Relaxed structures: MgPt2Zn2Ga2

One point defect at a time was put into MgPt2Zn2Ga2: Ga vacancy; Mg-on-Ga antisite; H interstitial. The perfect cell has 28 atoms. Its lattice was held, and the atoms relaxed.

MgPt2Zn2Ga2 (R-3m), relaxed in r2SCAN:
{"group": "R-3m", "cell": {"a": 4.33, "c": 20.54}, "sites": [["Ga", "6c", 0, 0, 0.3995], ["Mg", "3a", 0, 0, 0], ["Pt", "6c", 0, 0, 0.2587], ["Zn", "6c", 0, 0, 0.1345]]}

MgPt2Zn2Ga2 (R-3m), relaxed in PBEsol:
{"group": "R-3m", "cell": {"a": 4.321, "c": 20.384}, "sites": [["Ga", "6c", 0, 0, 0.4], ["Mg", "3a", 0, 0, 0], ["Pt", "6c", 0, 0, 0.2595], ["Zn", "6c", 0, 0, 0.1348]]}

A neutral Ga vacancy in MgPt2Zn2Ga2 (R-3m), 28-atom cell, relaxed in r2SCAN:
{"group": "R3m", "cell": {"a": 8.659, "c": 20.54}, "sites": [["Ga", "3a", 0, 0, 0.8867], ["Ga", "9b", 0.167, 0.3339, 0.236], ["Ga", "9b", 0.1699, 0.3399, 0.44], ["Mg", "3a", 0, 0, 0.5015], ["Mg", "9b", 0.189, 0.3781, 0.829], ["Pt", "3a", 0, 0, 0.2471], ["Pt", "3a", 0, 0, 0.7571], ["Pt", "9b", 0.1678, 0.3356, 0.5737], ["Pt", "9b", 0.1718, 0.3435, 0.091], ["Zn", "3a", 0, 0, 0.3678], ["Zn", "3a", 0, 0, 0.6346], ["Zn", "9b", 0.0108, 0.5054, 0.6336], ["Zn", "9b", 0.1736, 0.3473, 0.6984]]}

A neutral Ga vacancy in MgPt2Zn2Ga2 (R-3m), 28-atom cell, relaxed in PBEsol:
{"group": "R3m", "cell": {"a": 8.641, "c": 20.384}, "sites": [["Ga", "3a", 0, 0, 0.8876], ["Ga", "9b", 0.167, 0.3339, 0.2362], ["Ga", "9b", 0.1695, 0.3391, 0.4386], ["Mg", "3a", 0, 0, 0.5014], ["Mg", "9b", 0.1871, 0.3742, 0.8294], ["Pt", "3a", 0, 0, 0.2467], ["Pt", "3a", 0, 0, 0.7577], ["Pt", "9b", 0.1678, 0.3356, 0.5731], ["Pt", "9b", 0.1709, 0.3418, 0.0918], ["Zn", "3a", 0, 0, 0.3679], ["Zn", "3a", 0, 0, 0.6347], ["Zn", "9b", 0.0101, 0.505, 0.6339], ["Zn", "9b", 0.1736, 0.3471, 0.6983]]}

A neutral Mg-on-Ga antisite in MgPt2Zn2Ga2 (R-3m), 28-atom cell, relaxed in r2SCAN:
{"group": "R3m", "cell": {"a": 8.659, "c": 20.54}, "sites": [["Ga", "3a", 0, 0, 0.89], ["Ga", "9b", 0.1667, 0.3335, 0.2351], ["Ga", "9b", 0.1679, 0.3359, 0.4405], ["Mg", "3a", 0, 0, 0.0638], ["Mg", "3a", 0, 0, 0.5026], ["Mg", "9b", 0.1789, 0.3578, 0.8323], ["Pt", "3a", 0, 0, 0.2461], ["Pt", "3a", 0, 0, 0.7606], ["Pt", "9b", 0.1675, 0.3351, 0.5755], ["Pt", "9b", 0.1708, 0.3416, 0.0931], ["Zn", "3a", 0, 0, 0.3677], ["Zn", "3a", 0, 0, 0.6348], ["Zn", "9b", 0.0077, 0.5039, 0.6356], ["Zn", "9b", 0.0203, 0.5102, 0.3661]]}

A neutral Mg-on-Ga antisite in MgPt2Zn2Ga2 (R-3m), 28-atom cell, relaxed in PBEsol:
{"group": "R3m", "cell": {"a": 8.641, "c": 20.384}, "sites": [["Ga", "3a", 0, 0, 0.8907], ["Ga", "9b", 0.1668, 0.3336, 0.2359], ["Ga", "9b", 0.1678, 0.3356, 0.4403], ["Mg", "3a", 0, 0, 0.0588], ["Mg", "3a", 0, 0, 0.5028], ["Mg", "9b", 0.1799, 0.3597, 0.8321], ["Pt", "3a", 0, 0, 0.2462], ["Pt", "3a", 0, 0, 0.7613], ["Pt", "9b", 0.1677, 0.3353, 0.5751], ["Pt", "9b", 0.1704, 0.3408, 0.0938], ["Zn", "3a", 0, 0, 0.3682], ["Zn", "3a", 0, 0, 0.635], ["Zn", "9b", 0.0062, 0.5031, 0.6357], ["Zn", "9b", 0.0217, 0.5109, 0.3661]]}

A neutral H interstitial in MgPt2Zn2Ga2 (R-3m), 28-atom cell, relaxed in r2SCAN:
29
Lattice="-4.3296 2.4997 -6.8468 4.3296 2.4997 -6.8468 0 -4.9994 -6.8468" pbc="T T T"
Zn -0.036 0.021 -17.872
Ga 2.183 -1.26 -15.543
Pt -0.003 0.002 -15.337
Ga -2.195 -1.236 -15.04
Ga -0.027 2.519 -15.04
H 0.832 -0.48 -13.927
Mg 4.221 -2.437 -13.764
Mg 0 -2.443 -13.735
Mg -2.142 1.237 -13.706
Mg 2.115 1.222 -13.735
Pt -2.206 -1.229 -12.221
Pt -0.039 2.525 -12.221
Pt 2.121 -1.224 -12.111
Ga -0.058 0.034 -11.998
Zn -0.035 -2.545 -10.966
Zn -2.262 1.306 -10.985
Zn 2.186 1.303 -10.966
Zn -2.188 -1.158 -9.669
Zn -0.091 2.474 -9.669
Zn 2.163 -1.249 -9.591
Pt -0.03 -2.482 -8.409
Pt -2.18 1.259 -8.42
Pt 2.135 1.267 -8.409
Ga -0.014 0.008 -8.178
Ga -0.044 -2.482 -5.577
Ga -2.214 1.278 -5.622
Ga 2.127 1.279 -5.577
Pt -0.046 0.026 -5.368
Zn 0.058 -0.033 -2.812

A neutral H interstitial in MgPt2Zn2Ga2 (R-3m), 28-atom cell, relaxed in PBEsol:
29
Lattice="-4.3206 2.4945 -6.7948 4.3206 2.4945 -6.7948 0 -4.989 -6.7948" pbc="T T T"
Zn -0.045 0.026 -17.722
Ga 2.181 -1.259 -15.465
Pt 0.005 -0.003 -15.187
Ga -2.186 -1.232 -14.936
Ga -0.026 2.509 -14.936
H 0.906 -0.523 -13.775
Mg 4.21 -2.431 -13.661
Mg -0.007 -2.442 -13.634
Mg -2.134 1.232 -13.607
Mg 2.111 1.227 -13.634
Pt -2.211 -1.225 -12.142
Pt 2.098 -1.211 -12.062
Pt -0.045 2.528 -12.142
Ga -0.074 0.043 -11.858
Zn -0.042 -2.543 -10.881
Zn -2.27 1.311 -10.897
Zn 2.181 1.308 -10.881
Zn -2.181 -1.152 -9.6
Zn -0.093 2.465 -9.6
Zn 2.157 -1.245 -9.54
Pt -0.023 -2.477 -8.336
Pt -2.177 1.257 -8.342
Pt 2.134 1.258 -8.336
Ga -0.013 0.008 -8.129
Ga -2.213 1.278 -5.564
Ga -0.05 -2.474 -5.53
Ga 2.118 1.281 -5.53
Pt -0.049 0.028 -5.344
Zn 0.059 -0.034 -2.796
